Relaxed structures: TaSn2S6

Sheets with different numbers of (001) layers were taken from layered TaSn2S6, stacked as in the bulk. Indices refer to the conventional cell of the ordered crystal (C2/m). On the hexagonal axes of the simpler crystal in which Sn and Ta aren't told apart, (001) is of the type {0001}. Each sheet stands free in vacuum, and its atoms and in-plane lattice relaxed.

TaSn2S6 (C2/m), relaxed in r2SCAN+D3(BJ):
{"group": "C2/m", "cell": {"a": 19.339, "b": 3.55, "c": 5.86, "beta": 90.8}, "sites": [["S", "4i", 0.0515, 0, 0.7581], ["S", "4i", 0.1053, 0.5, 0.2384], ["S", "4i", 0.2222, 0.5, 0.7462], ["Sn", "4i", 0.1673, 0, 0.9952], ["Ta", "2b", 0, 0.5, 0]]}

TaSn2S6 (C2/m), relaxed in rVV10:
{"group": "C2/m", "cell": {"a": 19.797, "b": 3.624, "c": 5.781, "beta": 90.7}, "sites": [["S", "4i", 0.0501, 0, 0.7531], ["S", "4i", 0.1034, 0.5, 0.2457], ["S", "4i", 0.2221, 0.5, 0.7369], ["Sn", "4i", 0.1674, 0, 0.9958], ["Ta", "2b", 0, 0.5, 0]]}

A sheet of TaSn2S6 (C2/m), 1 layer, relaxed in r2SCAN+D3(BJ):
9
Lattice="9.8246 -0.0072 0 -0.6398 3.4946 0 0 0 16.0417" pbc="T T F"
S 5.244 0.96 6.52
S 1.674 2.112 6.637
S 8.194 3.306 6.593
Ta -0.32 1.747 8.021
Sn 6.001 2.905 7.969
Sn 3.184 0.583 8.073
S 0.991 0.181 9.448
S 7.511 1.375 9.404
S 3.941 2.527 9.522

A sheet of TaSn2S6 (C2/m), 1 layer, relaxed in rVV10:
9
Lattice="10.0221 -0.0044 0 -0.6516 3.5591 0 0 0 16.0417" pbc="T T F"
S 5.345 0.978 6.484
S 1.682 2.147 6.622
S 8.39 3.375 6.578
Ta -0.326 1.78 8.021
Sn 6.121 2.96 7.959
Sn 3.25 0.595 8.082
S 7.689 1.408 9.42
S 0.981 0.18 9.464
S 4.026 2.576 9.558

A sheet of TaSn2S6 (C2/m), 2 layers, relaxed in r2SCAN+D3(BJ):
18
Lattice="9.8243 -0.0067 0 -0.6396 3.4935 0 0 0 21.8221" pbc="T T F"
S 5.249 0.961 6.443
S 1.652 2.108 6.581
S 8.21 3.308 6.571
Sn 6.002 2.904 7.897
Sn 3.183 0.583 7.982
Ta 9.499 1.739 8.024
S 1.013 0.185 9.417
S 7.497 1.373 9.36
S 3.933 2.525 9.435
S 5.32 0.974 12.387
S 8.24 3.314 12.405
S 1.755 2.127 12.463
Ta -0.246 1.76 13.798
Sn 6.069 2.916 13.84
Sn 3.25 0.595 13.925
S 7.601 1.392 15.241
S 1.043 0.191 15.251
S 4.004 2.538 15.379

A sheet of TaSn2S6 (C2/m), 2 layers, relaxed in rVV10:
18
Lattice="10.0312 -0.0045 0 -0.6522 3.5626 0 0 0 21.8221" pbc="T T F"
S 5.353 0.98 6.395
S 1.646 2.142 6.597
S 8.448 3.388 6.616
Sn 6.133 2.964 7.872
Sn 3.259 0.597 7.975
Ta 9.694 1.775 8.126
S 7.673 1.405 9.408
S 1.033 0.189 9.488
S 4.019 2.577 9.465
S 8.415 3.382 12.334
S 5.429 0.994 12.357
S 1.775 2.166 12.414
Ta -0.246 1.796 13.696
Sn 6.189 2.974 13.848
Sn 3.315 0.607 13.95
S 1 0.183 15.206
S 7.802 1.428 15.225
S 4.095 2.591 15.427
